Relaxed structures: ZnSe

The crystal structure of ZnSe was changed from wurtzite to rocksalt, zinc blende or NiAs type. The composition was held, and the atoms and the lattice relaxed within each structure's symmetry.

ZnSe (P63mc), relaxed in r2SCAN+D3(BJ) (GPAW):
{"group": "P6_3mc", "cell": {"a": 3.966, "c": 6.521}, "sites": [["Se", "2b", "1/3", "2/3", 0.3744], ["Zn", "2b", "1/3", "2/3", 0.0006]]}

ZnSe (Fm-3m), unstable to distortion according to a learned potential, relaxed in PBEsol (Quantum ESPRESSO):
{"group": "Fm-3m", "cell": {"a": 5.265}, "sites": [["Se", "4b", 0, 0, 0.5], ["Zn", "4a", 0, 0, 0]]}

ZnSe (Fm-3m), unstable to distortion according to a learned potential, relaxed in LDA (VASP):
{"group": "Fm-3m", "cell": {"a": 5.226}, "sites": [["Se", "4b", 0, 0, 0.5], ["Zn", "4a", 0, 0, 0]]}

ZnSe (Fm-3m), unstable to distortion according to a learned potential, relaxed in optB88-vdW (SIESTA):
{"group": "Fm-3m", "cell": {"a": 5.403}, "sites": [["Se", "4b", 0, 0, 0.5], ["Zn", "4a", 0, 0, 0]]}

ZnSe (F-43m), relaxed in r2SCAN+D3(BJ) (GPAW):
{"group": "F-43m", "cell": {"a": 5.62}, "sites": [["Se", "4d", 0.25, 0.25, 0.75], ["Zn", "4a", 0, 0, 0]]}

ZnSe (P63/mmc), unstable to distortion according to a learned potential, relaxed in LDA (VASP):
{"group": "P6_3/mmc", "cell": {"a": 3.718, "c": 6.021}, "sites": [["Se", "2c", "1/3", "2/3", 0.25], ["Zn", "2a", 0, 0, 0]]}

ZnSe (P63/mmc), unstable to distortion according to a learned potential, relaxed in optB88-vdW (SIESTA):
{"group": "P6_3/mmc", "cell": {"a": 3.841, "c": 6.208}, "sites": [["Se", "2c", "1/3", "2/3", 0.25], ["Zn", "2a", 0, 0, 0]]}
